Relaxed structures: Mg3SSeTe

In Mg3SSeTe, one S atom in 5 was replaced by Cl, As or Br. All runs used one cell of 30 atoms, in which the atoms and the lattice relaxed.

Mg3SSeTe (Imm2), relaxed in r2SCAN (VASP):
{"group": "Imm2", "cell": {"a": 4.274, "b": 4.277, "c": 17.824}, "sites": [["Mg", "2a", 0, 0, 0.0105], ["Mg", "2a", 0, 0, 0.3166], ["Mg", "2a", 0, 0, 0.6728], ["S", "2b", 0, 0.5, 0.2443], ["Se", "2b", 0, 0.5, 0.5922], ["Te", "2b", 0, 0.5, 0.9135]]}

Cl substituting for S in Mg3SSeTe (Imm2), 1 in 5, relaxed in r2SCAN (VASP):
30
Lattice="8.6056 -4.3118 0 -4.3021 -8.6221 0 6.4538 2.1552 -8.932" pbc="T T T"
Te 6.45 -8.614 -7.395
Te 10.763 -8.613 -7.391
Te 6.448 -4.322 -7.391
Te 10.762 -4.321 -7.395
Te 6.454 0 -7.377
Mg 8.604 -8.829 -5.717
Mg 8.607 -4.106 -5.717
Mg 4.305 -8.582 -5.648
Mg 4.303 -4.312 -5.648
Mg 4.301 -0.041 -5.648
Cl 8.606 -6.467 -4.378
S 4.256 -6.446 -4.376
S 4.35 -2.177 -4.376
S -0.013 -6.542 -4.345
S 8.619 -2.081 -4.345
Mg 6.455 -10.779 -3.081
Mg 2.129 -6.471 -3.084
Mg 6.477 -2.152 -3.084
Mg 6.304 -6.464 -3.033
Mg 2.302 -2.159 -3.033
Se -2.159 -8.629 -1.645
Se 2.152 -8.623 -1.646
Se 6.463 -8.616 -1.645
Se 2.137 -4.31 -1.646
Se 6.469 -4.313 -1.646
Mg 0.01 -8.62 -0.205
Mg 4.293 -8.626 -0.205
Mg -0.004 -4.301 -0.177
Mg 4.303 -4.312 -0.196
Mg 8.61 -4.322 -0.177

Cl substituting for S in Mg3SSeTe (Imm2), 1 in 5, relaxed in PBEsol (VASP):
30
Lattice="8.6042 -4.3113 0 -4.3005 -8.6193 0 6.4523 2.154 -8.8965" pbc="T T T"
Te 6.448 -8.611 -7.363
Te 10.762 -8.606 -7.36
Te 6.447 -4.326 -7.36
Te 10.761 -4.321 -7.363
Te 6.453 -0.001 -7.342
Mg 8.603 -8.822 -5.686
Mg 8.606 -4.111 -5.686
Mg 4.306 -8.581 -5.62
Mg 4.302 -4.311 -5.622
Mg 4.299 -0.04 -5.62
Cl 8.604 -6.466 -4.367
S 4.253 -6.444 -4.361
S 4.352 -2.177 -4.361
S -0.013 -6.541 -4.324
S 8.618 -2.08 -4.324
Mg 6.454 -10.776 -3.07
Mg 2.129 -6.467 -3.075
Mg 6.476 -2.154 -3.075
Mg 6.307 -6.462 -3.031
Mg 2.298 -2.159 -3.031
Se -2.162 -8.627 -1.641
Se 2.152 -8.62 -1.644
Se 6.467 -8.613 -1.641
Se 2.136 -4.308 -1.641
Se 6.469 -4.313 -1.641
Mg 0.009 -8.619 -0.21
Mg 4.295 -8.621 -0.21
Mg -0.002 -4.301 -0.171
Mg 4.302 -4.311 -0.196
Mg 8.607 -4.32 -0.171

As substituting for S in Mg3SSeTe (Imm2), 1 in 5, spin-polarized, relaxed in r2SCAN (VASP):
30
Lattice="8.6374 -4.3219 0 -4.3178 -8.642 0 6.4776 2.1601 -8.8435" pbc="T T T"
Te 6.487 -8.651 -7.301
Te 10.782 -8.673 -7.329
Te 6.493 -4.292 -7.329
Te 10.788 -4.314 -7.301
Te 6.478 -0.001 -7.334
Mg 8.643 -8.831 -5.57
Mg 4.309 -8.599 -5.616
Mg 4.319 -4.322 -5.637
Mg 8.632 -4.134 -5.57
Mg 4.329 -0.044 -5.616
S 4.216 -6.46 -4.354
As 8.638 -6.483 -4.363
S 4.421 -2.183 -4.354
S -0.016 -6.592 -4.272
S 8.654 -2.051 -4.272
Mg 6.325 -6.481 -3.101
Mg 2.313 -2.162 -3.101
Mg 6.479 -10.804 -3.009
Mg 2.128 -6.492 -3.024
Mg 6.51 -2.152 -3.024
Se -2.134 -8.663 -1.622
Se 2.16 -8.643 -1.6
Se 6.454 -8.622 -1.622
Se 2.17 -4.311 -1.639
Se 6.468 -4.333 -1.639
Mg 0.013 -8.64 -0.158
Mg 4.307 -8.645 -0.158
Mg -0.004 -4.298 -0.221
Mg 4.319 -4.322 -0.186
Mg 8.641 -4.345 -0.221

As substituting for S in Mg3SSeTe (Imm2), 1 in 5, spin-polarized, relaxed in PBEsol (VASP):
30
Lattice="8.636 -4.3232 0 -4.3156 -8.6417 0 6.4758 2.1592 -8.7945" pbc="T T T"
Te 6.491 -8.652 -7.256
Te 10.778 -8.678 -7.288
Te 6.495 -4.289 -7.288
Te 10.782 -4.315 -7.256
Te 6.476 -0.001 -7.289
Mg 4.311 -8.599 -5.579
Mg 4.318 -4.322 -5.605
Mg 4.326 -0.046 -5.579
Mg 8.644 -8.834 -5.524
Mg 8.629 -4.133 -5.524
S 4.212 -6.458 -4.333
As 8.636 -6.484 -4.347
S 4.425 -2.187 -4.333
S -0.017 -6.598 -4.242
S 8.654 -2.047 -4.242
Mg 6.328 -6.483 -3.099
Mg 2.309 -2.162 -3.099
Mg 6.479 -10.805 -2.989
Mg 2.128 -6.492 -3.008
Mg 6.509 -2.153 -3.008
Se -2.132 -8.667 -1.616
Se 2.161 -8.643 -1.591
Se 6.453 -8.619 -1.616
Se 2.169 -4.308 -1.635
Se 6.468 -4.336 -1.635
Mg 0.014 -8.64 -0.156
Mg 4.307 -8.647 -0.156
Mg 8.64 -4.351 -0.224
Mg -0.003 -4.294 -0.224
Mg 4.318 -4.322 -0.186

Br substituting for S in Mg3SSeTe (Imm2), 1 in 5, relaxed in r2SCAN (VASP):
30
Lattice="8.624 -4.3216 0 -4.3132 -8.6456 0 6.4686 2.162 -8.9611" pbc="T T T"
Te 6.44 -8.637 -7.436
Te 10.797 -8.647 -7.427
Te 6.451 -4.318 -7.427
Te 10.807 -4.328 -7.436
Te 6.468 0.001 -7.402
Mg 8.614 -8.938 -5.806
Mg 8.633 -4.027 -5.806
Mg 4.309 -8.592 -5.664
Mg 4.312 -4.322 -5.666
Mg 4.315 -0.052 -5.664
S -0.018 -6.577 -4.36
S 4.247 -6.457 -4.391
Br 8.624 -6.483 -4.41
S 4.377 -2.188 -4.391
S 8.641 -2.068 -4.36
Mg 6.467 -10.806 -3.088
Mg 2.123 -6.49 -3.09
Mg 6.5 -2.154 -3.09
Mg 6.236 -6.479 -2.974
Mg 2.387 -2.165 -2.974
Se 2.155 -8.645 -1.65
Se -2.151 -8.64 -1.633
Se 6.461 -8.65 -1.633
Se 2.141 -4.336 -1.635
Se 6.482 -4.308 -1.635
Mg 4.289 -8.656 -0.202
Mg 0.021 -8.633 -0.202
Mg -0.014 -4.304 -0.181
Mg 4.312 -4.322 -0.2
Mg 8.637 -4.34 -0.181

Br substituting for S in Mg3SSeTe (Imm2), 1 in 5, relaxed in PBEsol (VASP):
30
Lattice="8.6212 -4.3207 0 -4.3095 -8.6392 0 6.4653 2.1593 -8.9473" pbc="T T T"
Te 6.436 -8.632 -7.421
Te 10.795 -8.645 -7.414
Te 6.447 -4.317 -7.414
Te 10.807 -4.329 -7.421
Te 6.466 -0.001 -7.385
Mg 8.612 -8.936 -5.79
Mg 8.631 -4.025 -5.79
Mg 4.308 -8.583 -5.651
Mg 4.311 -4.32 -5.655
Mg 4.314 -0.058 -5.651
Br 8.621 -6.481 -4.413
S 4.241 -6.45 -4.384
S 4.381 -2.191 -4.384
S -0.018 -6.582 -4.349
S 8.639 -2.059 -4.349
Mg 6.467 -10.8 -3.086
Mg 2.122 -6.486 -3.088
Mg 6.5 -2.155 -3.088
Mg 6.24 -6.474 -2.979
Mg 2.381 -2.166 -2.979
Se 2.156 -8.64 -1.651
Se -2.148 -8.634 -1.635
Se 6.46 -8.646 -1.635
Se 2.141 -4.336 -1.634
Se 6.48 -4.304 -1.634
Mg 4.29 -8.653 -0.202
Mg 0.022 -8.627 -0.202
Mg -0.014 -4.299 -0.18
Mg 4.311 -4.32 -0.197
Mg 8.635 -4.342 -0.18
